Relaxed structures: GaBi2

Films of GaBi2 were cut with (100) or (110) faces. Each has the bulk's composition, and bare surfaces. The in-plane lattice was held at the bulk's, and all atoms relaxed.

GaBi2 (I4/mmm), relaxed in PBEsol:
{"group": "I4/mmm", "cell": {"a": 3.737, "c": 11.373}, "sites": [["Bi", "4e", 0, 0, 0.3586], ["Ga", "2a", 0, 0, 0]]}

The (100) surface of GaBi2 (I4/mmm), 9.3 Å film, relaxed in r2SCAN:
15
Lattice="11.7517 0 0 0 3.8155 0 0 0 20.4756" pbc="T T F"
Bi 1.514 1.908 6.591
Bi 10.238 1.908 6.591
Ga 5.876 1.908 7.1
Ga 0 0 8.284
Bi 4.119 0 8.607
Bi 7.633 0 8.607
Bi 1.546 1.908 10.238
Ga 5.876 1.908 10.238
Bi 10.206 1.908 10.238
Bi 4.119 0 11.868
Bi 7.633 0 11.868
Ga 0 0 12.192
Ga 5.876 1.908 13.376
Bi 1.514 1.908 13.884
Bi 10.238 1.908 13.884

The (100) surface of GaBi2 (I4/mmm), 9.3 Å film, relaxed in PBEsol:
15
Lattice="11.3724 0 0 0 3.7375 0 0 0 20.4756" pbc="T T F"
Bi 1.565 1.869 6.63
Bi 9.807 1.869 6.63
Ga 5.686 1.869 6.993
Ga 0 0 8.308
Bi 3.939 0 8.558
Bi 7.434 0 8.558
Bi 1.573 1.869 10.238
Ga 5.686 1.869 10.238
Bi 9.8 1.869 10.238
Bi 3.939 0 11.918
Bi 7.434 0 11.918
Ga 0 0 12.168
Ga 5.686 1.869 13.483
Bi 1.565 1.869 13.846
Bi 9.807 1.869 13.846

The (110) surface of GaBi2 (I4/mmm), 13.2 Å film, relaxed in r2SCAN:
15
Lattice="5.3959 0 0 -2.698 5.8759 0 0 0 23.5721" pbc="T T F"
Ga 2.698 0 6.297
Bi 0 1.544 6.696
Bi 2.698 4.332 6.696
Bi 2.698 1.547 8.919
Bi 0 4.328 8.919
Ga 0 0 9.221
Ga 2.698 0 11.786
Bi 0 1.557 11.786
Bi 2.698 4.319 11.786
Ga 0 0 14.351
Bi 2.698 1.547 14.653
Bi 0 4.328 14.653
Bi 0 1.544 16.876
Bi 2.698 4.332 16.876
Ga 2.698 0 17.275

The (110) surface of GaBi2 (I4/mmm), 13.2 Å film, relaxed in PBEsol:
15
Lattice="5.2856 0 0 -2.6428 5.6862 0 0 0 23.5721" pbc="T T F"
Ga 2.643 0 6.653
Bi 0 1.623 6.708
Bi 2.643 4.063 6.708
Ga 0 0 9.151
Bi 2.643 1.666 9.181
Bi 0 4.02 9.181
Ga 2.643 0 11.786
Bi 0 1.573 11.786
Bi 2.643 4.113 11.786
Ga 0 0 14.421
Bi 2.643 1.666 14.392
Bi 0 4.02 14.392
Ga 2.643 0 16.919
Bi 0 1.623 16.864
Bi 2.643 4.063 16.864
